Trigonal Mg4Zn3Se5Te2 from first principles

Mg4Zn3Se5Te2 was modelled from Pb4Sn3Se5Te2 (R3m; itself made from PbSe by substitution) by replacing Pb by Mg, then replacing Sn by Zn.

The geometry is from r2SCAN (VASP, 500 eV cutoff) under symmetry constraints. Values from PBEsol (VASP) and the machine-learned potential SevenNet-l3i5 follow a separate relaxation.

Computing times, on virtual CPUs of a shared Intel Xeon server
Method | k-points | One run
r2SCAN (VASP) | 9×9×9 | 9.6 min on 16 CPUs
PBEsol (VASP) | 9×9×9 | 3.9 min on 8 CPUs
SevenNet-l3i5 | n/a | under 1 s on 1 CPU
One run is the wall time to compute the 14-atom cell from scratch, at fixed geometry with those k-points, plus any analysis of its bands, orbitals and charges, which differs between methods.

A machine-learned potential finds that this structure, once disturbed, distorts and gains at least 51 meV per atom. The density of states is a broadened average over interpolated bands, and can be 20% or more from the value at the Fermi level itself.

The crystal is trigonal (R3m). Its primitive cell in extended XYZ format, in Å:
14
Lattice="-3.9081 0 0 1.954 -3.3845 0 1.954 1.1282 22.4607" pbc="T T T"
Se 1.954 -1.128 20.645
Se 0 -2.256 17.492
Se 0 0 14.513
Se 1.954 -1.128 11.347
Se 0 0 4.926
Zn 1.954 -1.128 15.985
Zn 0 0 9.867
Zn -1.954 -1.128 6.441
Te 0 -2.256 8.138
Te -1.954 -1.128 1.549
Mg 0 -2.256 22.189
Mg 0 0 19.06
Mg 0 -2.256 12.921
Mg 0 -2.256 3.382

Formation energy (eV/atom): r2SCAN gives −0.911, PBEsol gives −0.765, SevenNet-l3i5 gives −0.758
Volume per atom (Å³): r2SCAN gives 21.22, PBEsol gives 20.83, SevenNet-l3i5 gives 21.72
Density of states within 0.4 eV of E_F (states/eV per atom): r2SCAN gives 0.10, PBEsol gives 0.13

It has no band gap in r2SCAN, and the states at the Fermi level are mainly Te p.

At 0 K, SevenNet-l3i5 finds it unstable, with imaginary vibration at the zone centre (down to 38i cm⁻¹).